Relaxed structures: Li2Se

In Li2Se, every Se atom was replaced by O, S or Te. Each began in the structure of Li2Se, and the atoms and the lattice relaxed within its symmetry.

Li2Se (Fm-3m), relaxed in PBE+D3 (GPAW):
{"group": "Fm-3m", "cell": {"a": 5.905}, "sites": [["Li", "8c", 0.25, 0.25, 0.25], ["Se", "4a", 0, 0, 0]]}

Li2O (Fm-3m), relaxed in PBE+D3 (GPAW):
{"group": "Fm-3m", "cell": {"a": 4.598}, "sites": [["Li", "8c", 0.25, 0.25, 0.25], ["O", "4a", 0, 0, 0]]}

Li2S (Fm-3m), relaxed in PBE+D3 (GPAW):
{"group": "Fm-3m", "cell": {"a": 5.628}, "sites": [["Li", "8c", 0.25, 0.25, 0.25], ["S", "4a", 0, 0, 0]]}

Li2Te (Fm-3m), relaxed in PBE+D3 (GPAW):
{"group": "Fm-3m", "cell": {"a": 6.408}, "sites": [["Li", "8c", 0.25, 0.25, 0.25], ["Te", "4a", 0, 0, 0]]}

Li2Te (Fm-3m), relaxed in vdW-DF-C09 (SIESTA):
{"group": "Fm-3m", "cell": {"a": 6.52}, "sites": [["Li", "8c", 0.25, 0.25, 0.25], ["Te", "4a", 0, 0, 0]]}

Li2S (Fm-3m), held on the lattice of Li2Se, relaxed in PBE+D3 (GPAW):
{"group": "Fm-3m", "cell": {"a": 5.906}, "sites": [["Li", "8c", 0.25, 0.25, 0.25], ["S", "4a", 0, 0, 0]]}
